Relaxed structures: ZrPd14Sn

One point defect at a time was put into ZrPd14Sn: Pd vacancy (site 3 of 5); O interstitial. The perfect cell has 32 atoms. Its lattice was held, and the atoms relaxed.

A neutral Pd vacancy (site 3 of 5) in ZrPd14Sn (P4/mmm), 32-atom cell, relaxed in r2SCAN:
{"group": "Fmmm", "cell": {"a": 11.228, "b": 11.228, "c": 15.713}, "sites": [["Pd", "4b", 0, 0, 0.5], ["Pd", "8e", 0.25, 0.25, 0], ["Pd", "8f", 0.25, 0.25, 0.25], ["Pd", "8g", 0.2482, 0, 0], ["Pd", "8h", 0, 0.2497, 0], ["Pd", "8i", 0, 0, 0.2484], ["Pd", "32p", 0.1245, 0.1235, 0.1232], ["Pd", "32p", 0.1257, 0.1242, 0.3749], ["Sn", "8c", 0, 0.25, 0.25], ["Zr", "8d", 0.25, 0, 0.25]]}

A neutral Pd vacancy (site 3 of 5) in ZrPd14Sn (P4/mmm), 32-atom cell, relaxed in PBEsol:
{"group": "Fmmm", "cell": {"a": 11.124, "b": 11.124, "c": 15.635}, "sites": [["Pd", "4b", 0, 0, 0.5], ["Pd", "8e", 0.25, 0.25, 0], ["Pd", "8f", 0.25, 0.25, 0.25], ["Pd", "8g", 0.248, 0, 0], ["Pd", "8h", 0, 0.2493, 0], ["Pd", "8i", 0, 0, 0.2486], ["Pd", "32p", 0.1244, 0.1235, 0.1226], ["Pd", "32p", 0.1258, 0.1243, 0.3756], ["Sn", "8c", 0, 0.25, 0.25], ["Zr", "8d", 0.25, 0, 0.25]]}

A neutral O interstitial in ZrPd14Sn (P4/mmm), 32-atom cell, relaxed in r2SCAN:
{"group": "I4mm", "cell": {"a": 7.94, "c": 15.713}, "sites": [["O", "2a", 0, 0, 0.0963], ["Pd", "2a", 0, 0, 0.2544], ["Pd", "2a", 0, 0, 0.7497], ["Pd", "4b", 0, 0.5, 0.2449], ["Pd", "8c", 0.2487, 0.2487, 0.7481], ["Pd", "8c", 0.2499, 0.2499, 0.9973], ["Pd", "8d", 0, 0.2439, 0.6222], ["Pd", "8d", 0, 0.2483, 0.373], ["Pd", "8d", 0, 0.2598, 0.8701], ["Pd", "8d", 0, 0.2638, 0.1258], ["Sn", "4b", 0, 0.5, 0.4981], ["Zr", "2a", 0, 0, 0.4967], ["Zr", "2a", 0, 0, 0.9713]]}

A neutral O interstitial in ZrPd14Sn (P4/mmm), 32-atom cell, relaxed in PBEsol:
{"group": "I4mm", "cell": {"a": 7.866, "c": 15.635}, "sites": [["O", "2a", 0, 0, 0.1002], ["Pd", "2a", 0, 0, 0.2543], ["Pd", "2a", 0, 0, 0.749], ["Pd", "4b", 0, 0.5, 0.2456], ["Pd", "8c", 0.249, 0.249, 0.7478], ["Pd", "8c", 0.2499, 0.2499, 0.997], ["Pd", "8d", 0, 0.2444, 0.6226], ["Pd", "8d", 0, 0.2487, 0.3723], ["Pd", "8d", 0, 0.2576, 0.8695], ["Pd", "8d", 0, 0.2638, 0.1257], ["Sn", "4b", 0, 0.5, 0.4972], ["Zr", "2a", 0, 0, 0.4968], ["Zr", "2a", 0, 0, 0.9745]]}
